La3YBi4 (Cmmm)

La3YBi4 was derived from La3YSb4 (Cmmm) by replacing Sb by Bi.

Structure relaxed by r2SCAN in the program VASP. Relaxed separately: PBEsol (VASP) and the machine-learned potential PET-OMat-S.

Computing times, on virtual CPUs of a shared Intel Xeon server
Method | k-points | One run
r2SCAN (VASP) | 5×5×9 | not given
r2SCAN (GPAW) | 5×5×9 | 62 min on 8 CPUs
PBEsol (VASP) | 5×5×9 | not given
MVS (VASP) | 5×5×9 | not given
LAK (VASP) | 5×5×9 | not given
HSE06 (VASP) | 4×4×8 | not given
PET-OMat-S | n/a | under 1 s on 1 CPU
One run is the wall time to compute the 8-atom cell from scratch, at fixed geometry with those k-points, plus any analysis of its bands, orbitals and charges, which differs between methods. HSE06 (VASP) takes its exact exchange from every second k-point along each axis.

The density of states is a broadened average over interpolated bands, and can be 20% or more from the value at the Fermi level itself. The k-mesh alone can make changes of about 3% in the density of states, so its trend here is hardly resolved.

The crystal is orthorhombic (Cmmm). Its primitive cell in POSCAR format:
La3YBi4
1.0
4.6494 -6.5749 0
4.6494 6.5749 0
0 0 4.6525
Y Bi La
1 4 3
Direct
0.5 0.5 0
0.2582 0.2582 0.5
0.7418 0.7418 0.5
0.7459 0.2541 0
0.2541 0.7459 0
0 0 0
0 0.5 0.5
0.5 0 0.5

At 0 K, PET-OMat-S finds no imaginary vibration in a supercell of 64 atoms.

Method | Formation energy (eV/atom) | Volume per atom (Å³) | Bulk modulus (GPa) | Density of states within 0.4 eV of E_F (states/eV per atom)
r2SCAN | −1.270 | 35.56 | n/a | 0.12
PBEsol | −1.030 | 33.99 | n/a | 0.20
PET-OMat-S | −0.990 | 35.69 | 47 | n/a

It has no band gap in r2SCAN, and the states at the Fermi level are mainly Bi p and La d. It has none in HSE06 either. PBEsol in the program GPAW has no result, as it didn't converge within the allowed steps.